Relaxed structures: AuSn

The outermost plane of Sn on both faces of a (10-10) film of AuSn was replaced by Cu, Pd or Ag. The film has 8 atoms in its cell. They relaxed, at the in-plane lattice that an earlier step gave it.

A (10-10) film of AuSn, about 8 Å thick, relaxed in PBEsol (GPAW):
8
Lattice="4.3359 0 0 0 5.5386 0 0 0 19.2584" pbc="T T F"
Sn 0 1.385 6.705
Au 2.168 2.773 7.793
Au 2.168 5.535 7.793
Sn 0 4.154 8.905
Sn 2.168 1.385 10.354
Au 0 0.004 11.465
Au 0 2.766 11.465
Sn 2.168 4.154 12.553

A (10-10) film of AuSn, about 8 Å thick, with Cu for the outermost Sn, relaxed in PBEsol (GPAW) (doubtful):
8
Lattice="4.3359 0 0 0 5.5386 0 0 0 18.8049" pbc="T T F"
Au 2.168 0.035 7.763
Au 2.168 2.734 7.763
Cu 0 1.385 8.117
Sn 0 4.154 8.408
Sn 2.168 1.385 10.397
Cu 2.168 4.154 10.688
Au 0 2.805 11.042
Au 0 5.503 11.042

A (10-10) film of AuSn, about 8 Å thick, with Pd for the outermost Sn, relaxed in PBEsol (GPAW) (doubtful):
8
Lattice="4.3359 0 0 0 5.5386 0 0 0 18.8049" pbc="T T F"
Au 2.168 0.044 7.513
Au 2.168 2.725 7.513
Sn 0 4.154 8.322
Pd 0 1.385 8.657
Pd 2.168 4.154 10.148
Sn 2.168 1.385 10.483
Au 0 2.814 11.292
Au 0 5.494 11.292

A (10-10) film of AuSn, about 8 Å thick, with Ag for the outermost Sn, relaxed in PBEsol (GPAW):
8
Lattice="4.3359 0 0 0 5.5386 0 0 0 18.8049" pbc="T T F"
Ag 0 1.385 6.865
Au 2.168 0.008 7.713
Au 2.168 2.762 7.713
Sn 0 4.154 8.561
Sn 2.168 1.385 10.244
Au 0 2.777 11.092
Au 0 5.531 11.092
Ag 2.168 4.154 11.94
